Crystal record: YPb2TaO6 (P4/mmm)

YPb2TaO6 was derived from ScPb2TaO6 (P4/mmm; itself made from SrTiO3 by substitution) by replacing Sc by Y.

Structure relaxed by PBE in the program VASP. Also run on that structure: r2SCAN (VASP). Relaxed separately: the machine-learned potential SevenNet-0.

Computing times, on virtual CPUs of a shared server
Method | k-points | One run
PBE (VASP) | 7×7×3 | 2.1 min on 1 CPU
r2SCAN (VASP) | 7×7×3 | 2.2 min on 2 CPUs
SevenNet-0 | n/a | under 1 s on 1 CPU
One run is the wall time to compute the 10-atom cell from scratch, at fixed geometry with those k-points, plus any analysis of its bands, orbitals and charges, which differs between methods.

A machine-learned potential finds that this structure, once disturbed, distorts and gains at least 116 meV per atom. Spin-orbit coupling is left out of the properties listed below, though the crystal holds Pb.

The crystal is tetragonal (P4/mmm). Its primitive cell in extended XYZ format, in Å:
10
Lattice="4.2192 0 0 0 4.2192 0 0 0 8.4343" pbc="T T T"
O 0 2.11 0
O 2.11 0 0
O 2.11 2.11 6.49
O 0 2.11 4.217
O 2.11 0 4.217
O 2.11 2.11 1.944
Y 2.11 2.11 4.217
Ta 2.11 2.11 0
Pb 0 0 6.114
Pb 0 0 2.321

Y has 6 O at 2.11 to 2.27 Å; Ta has 6 O at 1.94 to 2.11 Å.

At 0 K, PBE finds it unstable, with imaginary vibration at the zone centre (down to 248i cm⁻¹).

Property | PBE | SevenNet-0 | r2SCAN
Band gap (eV) | 1.70 | n/a | 2.10
Formation energy (eV/atom) | −2.221 | −2.220 | n/a
Volume per atom (Å³) | 15.01 | 15.13 | n/a
Highest TO phonon at Γ (cm⁻¹) | 773 | 788 | n/a

In PBE the gap is direct; the valence edge is mainly O p.